Relaxed structures: CaMn2O4

In CaMn2O4, one Mn atom in 8 was replaced by Co, Ni or Ge. All runs used one cell of 28 atoms, in which the atoms and the lattice relaxed.

CaMn2O4 (Fddd), spin-polarized, relaxed in PBE (VASP):
{"group": "Fddd", "origin": 2, "cell": {"a": 6.86, "b": 9.099, "c": 10.897}, "sites": [["Ca", "8b", 0.125, 0.125, 0.625], ["Mn", "16c", 0, 0, 0], ["O", "32h", 0.024, 0.292, 0.4823]]}

Co substituting for Mn in CaMn2O4 (Fddd), 1 in 8, spin-polarized, relaxed in PBE (VASP):
28
Lattice="4.8435 4.8442 -0.0012 -3.22 3.2194 5.4753 3.1937 -3.1953 5.4447" pbc="T T T"
O 3.573 4.659 1.216
O 1.228 0.223 1.27
Mn 5.036 3.44 1.36
Mn -0.238 1.395 1.507
O -0.557 1.55 3.876
O 5.409 3.296 3.933
O -0.208 4.078 3.86
O 5.014 0.8 3.978
Mn 6.633 1.842 4.082
Mn 1.005 2.627 4.098
O 2.217 1.177 4.337
Mn 3.831 2.253 4.272
O 2.566 3.705 4.321
Ca 5.525 -0.857 5.443
Ca 0.091 0.063 5.482
O 3.694 2.61 6.502
O 1.204 2.238 6.607
Mn 2.247 3.86 6.689
Co 2.602 1.03 6.821
O 0.781 5.032 6.927
O 3.999 -0.178 7.034
O 3.28 5.441 6.98
O 1.51 -0.551 7.139
Ca 5.112 1.996 8.159
Ca -0.322 2.917 8.198
Mn 1.372 -0.194 9.37
O 0.189 1.26 9.663
O 4.638 3.608 9.707

Ni substituting for Mn in CaMn2O4 (Fddd), 1 in 8, spin-polarized, relaxed in PBE (VASP):
28
Lattice="4.9287 4.9543 0.0369 -3.2496 3.3059 5.2911 3.1861 -3.1617 5.1624" pbc="T T T"
Ca 2.311 2.345 0.084
O 1.236 0.204 1.176
O 3.661 4.804 1.221
Mn 5.109 3.545 1.323
Mn -0.204 1.389 1.552
O 1.005 2.856 1.956
O 5.45 3.403 3.75
O -0.224 4.193 3.729
O -0.552 1.647 3.815
O 5.073 0.899 3.858
Mn 6.702 1.964 3.904
Mn 1.02 2.72 3.95
Mn 3.874 2.351 4.064
O 2.592 3.793 4.085
O 2.264 1.248 4.171
Ca 0.078 0.061 5.261
O 1.035 2.585 5.944
O 3.676 2.798 6.242
Mn 2.244 4.052 6.348
Ni 2.613 1.14 6.531
O 0.803 5.236 6.724
O 3.307 5.591 6.716
O 1.55 -0.519 6.82
Ca 5.148 2.219 7.802
Ca -0.271 3.096 7.816
Mn 1.352 -0.072 8.999
O 0.153 1.38 9.205
O 4.705 3.83 9.349

Ge substituting for Mn in CaMn2O4 (Fddd), 1 in 8, spin-polarized, relaxed in PBE (VASP):
28
Lattice="5.009 4.992 -0.0584 -3.3096 3.2417 5.3232 3.1641 -3.2085 5.2143" pbc="T T T"
O 3.736 4.822 1.063
O 1.234 0.198 1.269
Mn 5.174 3.566 1.253
Mn -0.211 1.412 1.355
Ca 2.937 -0.25 2.685
Ca 2.201 5.325 2.662
O 5.147 0.896 3.705
O -0.706 1.59 3.672
O 5.493 3.398 3.75
Mn 6.756 1.962 3.86
Mn 1.015 2.691 3.943
Mn 3.949 2.33 4.105
O 2.735 3.792 4.214
O 2.503 1.096 4.527
Ca 4.837 5.049 5.167
O 1.144 2.353 6.406
O 3.692 2.652 6.441
Mn 2.24 3.97 6.532
Ge 2.597 1.087 6.55
O 0.795 5.184 6.618
O 1.501 -0.479 6.659
O 4.049 -0.18 6.695
O 3.302 5.552 6.765
O 2.691 1.077 8.573
Mn 1.244 -0.157 8.995
O 4.709 3.767 9.293
O 0.046 1.277 9.396
Ca 2.256 2.423 10.415
